Relaxed structures: Ti6O

Superlattices of Ti6O and Mn6O were built with (0001) interfaces. Each has n planes of Ti and then n of Mn, and n was varied. Each stands free: its atoms and lattice relaxed, so the two kinds of layer share one in-plane lattice. The two pure crystals are given unstrained, in the same structure.

Ti6O (P-31m), relaxed in PBEsol (VASP):
{"group": "P-31m", "cell": {"a": 5.05, "c": 4.691}, "sites": [["O", "1a", 0, 0, 0], ["Ti", "6k", 0, 0.3316, 0.2598]]}
